Relaxed structures: IrNiGe2Si2

One point defect at a time was put into IrNiGe2Si2: Ni vacancy; Ir vacancy; Si-on-Ir antisite. The perfect cell has 24 atoms. Its lattice was held, and the atoms relaxed.

IrNiGe2Si2 (R-3m), relaxed in r2SCAN+rVV10:
{"group": "R-3m", "cell": {"a": 3.993, "c": 19.697}, "sites": [["Ge", "6c", 0, 0, 0.3807], ["Ir", "3a", 0, 0, 0], ["Ni", "3b", 0, 0, 0.5], ["Si", "6c", 0, 0, 0.1285]]}

A neutral Ni vacancy in IrNiGe2Si2 (R-3m), 24-atom cell, relaxed in r2SCAN:
23
Lattice="8.0105 0 0 4.0053 -6.9373 0 -4.0053 2.3124 -6.5761" pbc="T T T"
Ir 4.089 2.137 -6.104
Ge 4.126 -2.259 -5.786
Ge -0.047 -2.359 -5.695
Ge -1.872 0.888 -5.581
Ge 1.942 1.12 -5.518
Si 6.16 -1.118 -4.173
Si 3.952 -4.347 -4.092
Si 1.991 -1.094 -4.048
Si 7.859 -4.695 -3.762
Ni 4.169 -1.954 -3.415
Ni 8.014 -2.327 -3.291
Ni 5.607 -5.748 -3.167
Si 2.131 -3.377 -2.817
Si 5.952 -3.433 -2.533
Si 3.783 0.18 -2.489
Si -0.12 -0.116 -2.415
Ge 4.059 -2.282 -1.063
Ge 10.174 -6.034 -0.998
Ge 8.066 -2.298 -0.886
Ge 5.892 -5.865 -0.797
Ir 2.104 -3.634 -0.474
Ir 5.999 -3.462 -0.003
Ir 4.022 -0.038 -0.003

A neutral Ni vacancy in IrNiGe2Si2 (R-3m), 24-atom cell, relaxed in PBEsol:
23
Lattice="8.0124 0 0 4.0062 -6.9389 0 -4.0062 2.313 -6.5567" pbc="T T T"
Ir 4.092 2.142 -6.106
Ge 4.121 -2.263 -5.77
Ge -0.047 -2.359 -5.679
Ge -1.873 0.901 -5.547
Ge 1.946 1.126 -5.513
Si 3.951 -4.37 -4.074
Si 6.149 -1.121 -4.144
Si 1.989 -1.097 -4.035
Si 7.886 -4.688 -3.757
Ni 4.158 -1.967 -3.401
Ni 8.013 -2.324 -3.281
Ni 5.625 -5.746 -3.161
Si 2.112 -3.395 -2.804
Si 5.957 -3.432 -2.526
Si 3.803 0.171 -2.488
Si -0.111 -0.108 -2.421
Ge 10.165 -6.028 -1.014
Ge 4.053 -2.283 -1.049
Ge 8.067 -2.299 -0.883
Ge 5.9 -5.862 -0.793
Ir 2.1 -3.634 -0.455
Ir 5.998 -3.459 -0.003
Ir 4.021 -0.035 -0.003

A neutral Ir vacancy in IrNiGe2Si2 (R-3m), 24-atom cell, relaxed in r2SCAN:
23
Lattice="8.0105 0 0 4.0053 -6.9373 0 -4.0053 2.3124 -6.5761" pbc="T T T"
Ir 3.955 -4.622 -6.56
Ir 5.776 -0.902 -6.411
Ge 2.077 1.101 -5.852
Ge -0.209 -2.471 -5.672
Ge 3.871 -2.289 -5.667
Ge -2.138 1.37 -5.477
Si 1.981 -1.17 -4.15
Si 4.111 -4.623 -4.042
Si 5.978 -1.11 -3.958
Si 8.227 -4.595 -3.898
Ni 2.258 1.18 -3.508
Ni 3.954 -2.31 -3.272
Ni 7.985 -2.31 -3.272
Ni 2.258 -5.8 -3.036
Si 5.978 -3.51 -2.586
Si 0.216 -0.024 -2.647
Si 4.111 0.003 -2.503
Si 1.981 -3.45 -2.395
Ge 5.872 -5.99 -1.068
Ge 3.871 -2.331 -0.877
Ge 7.801 -2.149 -0.873
Ge 10.088 -5.72 -0.693
Ir 5.776 -3.718 -0.134

A neutral Ir vacancy in IrNiGe2Si2 (R-3m), 24-atom cell, relaxed in PBEsol:
23
Lattice="8.0124 0 0 4.0062 -6.9389 0 -4.0062 2.313 -6.5567" pbc="T T T"
Ir 3.953 -4.623 -6.541
Ir 5.799 -0.919 -6.397
Ge 2.085 1.119 -5.821
Ge -0.19 -2.482 -5.658
Ge 3.884 -2.291 -5.659
Ge -2.164 1.372 -5.491
Si 1.987 -1.174 -4.129
Si 4.101 -4.62 -4.029
Si 8.208 -4.597 -3.878
Si 5.983 -1.115 -3.946
Ni 2.241 1.177 -3.478
Ni 3.962 -2.31 -3.263
Ni 7.999 -2.31 -3.263
Ni 2.241 -5.798 -3.048
Si 5.983 -3.506 -2.58
Si 0.195 -0.024 -2.647
Si 4.101 -0.001 -2.496
Si 1.987 -3.447 -2.397
Ge 5.848 -5.993 -1.035
Ge 3.884 -2.33 -0.866
Ge 7.822 -2.139 -0.867
Ge 10.097 -5.74 -0.705
Ir 5.799 -3.702 -0.129

A neutral Si-on-Ir antisite in IrNiGe2Si2 (R-3m), 24-atom cell, relaxed in r2SCAN:
{"group": "R-3m", "cell": {"a": 8.011, "c": 19.728}, "sites": [["Ge", "6c", 0, 0, 0.3811], ["Ge", "18h", 0.0006, 0.5003, 0.3811], ["Ir", "9e", 0, 0.5, 0], ["Ni", "3b", 0, 0, 0.5], ["Ni", "9d", 0, 0.5, 0.5], ["Si", "3a", 0, 0, 0], ["Si", "6c", 0, 0, 0.1349], ["Si", "18h", 0.0027, 0.5014, 0.1283]]}

A neutral Si-on-Ir antisite in IrNiGe2Si2 (R-3m), 24-atom cell, relaxed in PBEsol:
{"group": "R-3m", "cell": {"a": 8.012, "c": 19.67}, "sites": [["Ge", "6c", 0, 0, 0.3807], ["Ge", "18h", 0.0008, 0.5004, 0.381], ["Ir", "9e", 0, 0.5, 0], ["Ni", "3b", 0, 0, 0.5], ["Ni", "9d", 0, 0.5, 0.5], ["Si", "3a", 0, 0, 0], ["Si", "6c", 0, 0, 0.1351], ["Si", "18h", 0.0028, 0.5014, 0.1286]]}

A neutral Si-on-Ir antisite in IrNiGe2Si2 (R-3m), 24-atom cell, relaxed in r2SCAN+rVV10:
{"group": "R-3m", "cell": {"a": 7.986, "c": 19.697}, "sites": [["Ge", "6c", 0, 0, 0.3812], ["Ge", "18h", 0.0004, 0.5002, 0.3812], ["Ir", "9e", 0, 0.5, 0], ["Ni", "3b", 0, 0, 0.5], ["Ni", "9d", 0, 0.5, 0.5], ["Si", "3a", 0, 0, 0], ["Si", "6c", 0, 0, 0.1348], ["Si", "18h", 0.0027, 0.5013, 0.1283]]}
